Relaxed structures: WMn

Films of WMn with (010) faces were cut to different thicknesses. Each has the bulk's composition, and bare surfaces. Indices refer to the conventional cell of the ordered crystal (Cmmm). On the cubic axes of the simpler crystal in which Mn and W aren't told apart, (010) is of the type {110}. The in-plane lattice was held at the bulk's, and all atoms relaxed.

WMn (Cmmm), spin-polarized, relaxed in PBEsol (VASP):
{"group": "Cmmm", "cell": {"a": 3.099, "b": 4.281, "c": 4.053}, "sites": [["Mn", "2a", 0, 0, 0], ["W", "2c", 0, 0.5, 0.5]]}

The (010) surface of WMn (Cmmm), 6.4 Å film, spin-polarized, relaxed in PBEsol (VASP):
6
Lattice="4.0528 0 0 0 3.0988 0 0 0 17.2802" pbc="T T F"
W 2.026 0 6.499
Mn 0 1.549 6.673
Mn 0 0 8.64
W 2.026 1.549 8.64
Mn 0 1.549 10.607
W 2.026 0 10.781

The (010) surface of WMn (Cmmm), 8.6 Å film, spin-polarized, relaxed in PBEsol (VASP):
8
Lattice="4.0528 0 0 0 3.0988 0 0 0 19.4203" pbc="T T F"
W 2.026 0 6.5
Mn 0 1.549 6.65
W 2.026 1.549 8.622
Mn 0 0 8.685
Mn 0 1.549 10.735
W 2.026 0 10.799
Mn 0 0 12.77
W 2.026 1.549 12.92

The (010) surface of WMn (Cmmm), 10.7 Å film, spin-polarized, relaxed in PBEsol (VASP):
10
Lattice="4.0528 0 0 0 3.0988 0 0 0 21.5604" pbc="T T F"
W 2.026 0 6.495
Mn 0 1.549 6.663
W 2.026 1.549 8.629
Mn 0 0 8.662
W 2.026 0 10.78
Mn 0 1.549 10.78
Mn 0 0 12.898
W 2.026 1.549 12.932
Mn 0 1.549 14.897
W 2.026 0 15.065

The (010) surface of WMn (Cmmm), 12.8 Å film, spin-polarized, relaxed in PBEsol (VASP):
12
Lattice="4.0528 0 0 0 3.0988 0 0 0 23.7005" pbc="T T F"
W 2.026 0 6.494
Mn 0 1.549 6.659
W 2.026 1.549 8.624
Mn 0 0 8.668
W 2.026 0 10.783
Mn 0 1.549 10.763
Mn 0 0 12.938
W 2.026 1.549 12.917
Mn 0 1.549 15.032
W 2.026 0 15.077
Mn 0 0 17.041
W 2.026 1.549 17.207
